Crystal record: Ta2MnAu9 (P4/mmm)

Ta2MnAu9 was built from Nb2MnPt9 (P4/mmm) by replacing Pt by Au, then replacing Nb by Ta.

Method
PBEsol: plane-wave DFT (our DFT code), gave the structure
HSE06: hybrid DFT (our DFT code), relaxed for itself
r2SCAN+SOC: meta-GGA DFT (VASP), at the PBEsol geometry

Computing times, on virtual CPUs of a shared AMD EPYC server
Method | k-points | One run
PBEsol (our DFT code) | 7×7×3 | 70 s on 1 CPU
r2SCAN+SOC (VASP) | 7×7×3 | not given
r2SCAN (our DFT code) | 7×7×3 | 74 s on 1 CPU
HSE06 (our DFT code) | 7×7×3 | 85 s on 16 CPUs
PBEsol+DMFT (w2dynamics) | 8×8×4 | not given
One run is the wall time to compute the 12-atom cell from scratch, at fixed geometry with those k-points, plus any analysis of its bands, orbitals and charges, which differs between methods. DMFT's k-points and times are for primitive cells, which can have fewer atoms, and one run covers its bands and all the iterations of its loop.

A machine-learned potential finds that this structure, once disturbed, distorts and gains at least 71 meV per atom. PBEsol: This metal's shear constants change too much with the k-mesh or smearing to give. The formation energy's elemental references include antiferromagnetic fcc Mn. HSE06 tends to make a metal's bands too wide and its moments too large, so a GGA is often nearer to measurement. Bulk Ta2MnAu9 was computed with parallel spins. At its relaxed geometry under PBEsol, the lower of two antiparallel starts ends within 15 meV per magnetic atom, so the true order is left open.

Structure
The crystal is tetragonal, P4/mmm (No. 123), with a = 4.152 Å, c = 11.883 Å. Its sites are Mn 1a (0, 0, 0); Ta 2g (0, 0, 0.3290); Au 1c (1/2, 1/2, 0), 2e (0, 1/2, 1/2), 2h (1/2, 1/2, 0.3343), 4i (0, 1/2, 0.1669).

Properties
Property | Method and value
Formation energy (eV/atom) | PBEsol gives 0.171
Spin moment per atom (μB) | PBEsol gives 0.40, HSE06 gives 0.78, r2SCAN+SOC gives 0.37
Volume per atom (Å³) | PBEsol gives 17.07
Bulk modulus (GPa) | PBEsol gives 173

It has no band gap in PBEsol, and the states at the Fermi level are mainly Ta d and Au d. It has none in HSE06 either. Dynamical mean-field theory (PBEsol+DMFT in w2dynamics; U = 6 eV and J = 0.76 eV on Mn d) describes the paramagnet at 600 K. Such results depend on U and J. The paramagnet is a metal whose quasiparticles are damped, so its mass enhancement is rough. It has a mass enhancement of 1.9 and unscreened d moments of up to 3.8 μB.

Stability
At 0 K, PBEsol finds a vibration that is very soft or unstable, though r2SCAN in our DFT code finds no imaginary vibration at the zone centre. In PBEsol it is unstable against its elements.